Relaxed structures: MgCd2O3

Films of MgCd2O3 with (11-20) faces were cut to different thicknesses. Each has the bulk's composition, and bare surfaces. Indices refer to the conventional cell of the ordered crystal (P3m1). The in-plane lattice was held at the bulk's, and all atoms relaxed.

The (11-20) surface of MgCd2O3 (P3m1), 3.5 Å film, relaxed in PBE:
12
Lattice="8.7316 0 0 0 6.0289 0 0 0 14.7404" pbc="T T F"
O 7.948 5.311 6.343
O 4.84 0.872 6.527
Mg 3 0.799 6.84
Cd 0.272 3.617 6.908
Cd 5.955 5.115 6.9
O 1.996 2.372 7.128
O 1.996 5.387 7.613
Cd 0.272 0.602 7.833
Cd 5.955 2.1 7.841
Mg 3 3.814 7.9
O 4.84 3.887 8.213
O 7.948 2.297 8.397

The (11-20) surface of MgCd2O3 (P3m1), 5.2 Å film, relaxed in PBE:
18
Lattice="8.7316 0 0 0 6.0289 0 0 0 16.4808" pbc="T T F"
O 7.978 5.009 6.387
O 4.818 0.933 6.456
Cd 0.215 3.172 6.621
Cd 5.898 5.186 6.597
O 2.266 2.835 6.711
Mg 2.958 1.06 6.77
Cd 5.704 1.985 8.24
O 7.911 2 8.24
Mg 2.933 3.964 8.24
O 4.915 4.025 8.24
O 2.278 5.907 8.24
Cd 0.029 6.018 8.24
Mg 2.958 1.06 9.711
O 2.266 2.835 9.77
Cd 0.215 3.172 9.86
Cd 5.898 5.186 9.884
O 4.818 0.933 10.025
O 7.978 5.009 10.094

The (11-20) surface of MgCd2O3 (P3m1), 7.0 Å film, relaxed in PBE:
24
Lattice="8.7316 0 0 0 6.0289 0 0 0 18.2212" pbc="T T F"
O 7.967 5.021 6.341
O 4.835 0.942 6.408
Cd 0.213 3.2 6.639
Cd 5.889 5.177 6.65
Mg 2.997 1.074 6.845
O 2.249 2.821 6.808
Cd 5.748 2.012 8.104
O 7.946 2.005 8.227
Cd 0.07 6.014 8.155
Mg 2.91 3.978 8.26
O 4.893 4.032 8.251
O 2.308 5.926 8.26
Mg 2.91 0.964 9.961
O 4.893 1.017 9.97
O 2.308 2.911 9.961
O 7.946 5.019 9.994
Cd 0.07 2.999 10.066
Cd 5.748 5.027 10.117
Mg 2.997 4.089 11.377
O 2.249 5.836 11.413
Cd 0.213 0.185 11.583
Cd 5.889 2.163 11.571
O 4.835 3.957 11.813
O 7.967 2.006 11.88

The (11-20) surface of MgCd2O3 (P3m1), 8.7 Å film, relaxed in PBE:
30
Lattice="8.7316 0 0 0 6.0289 0 0 0 19.9616" pbc="T T F"
O 7.987 5.033 6.307
O 4.82 0.945 6.418
Cd 0.226 3.212 6.609
Cd 5.907 5.199 6.577
Mg 2.994 1.077 6.895
O 2.249 2.826 6.852
Cd 5.735 2.006 8.138
O 7.938 2 8.175
O 4.909 4.043 8.182
Cd 0.062 6.009 8.154
Mg 2.926 3.985 8.309
O 2.301 5.933 8.324
Mg 2.88 0.97 9.981
O 4.868 1.028 9.981
Cd 0.105 2.957 9.981
O 2.348 2.956 9.981
Cd 5.767 5.034 9.981
O 7.986 5.008 9.981
O 2.301 5.933 11.637
Mg 2.926 3.985 11.653
Cd 5.735 2.006 11.823
O 7.938 2 11.787
O 4.909 4.043 11.78
Cd 0.062 6.009 11.808
Mg 2.994 1.077 13.066
O 2.249 2.826 13.11
Cd 0.226 3.212 13.353
Cd 5.907 5.199 13.385
O 4.82 0.945 13.543
O 7.987 5.033 13.655
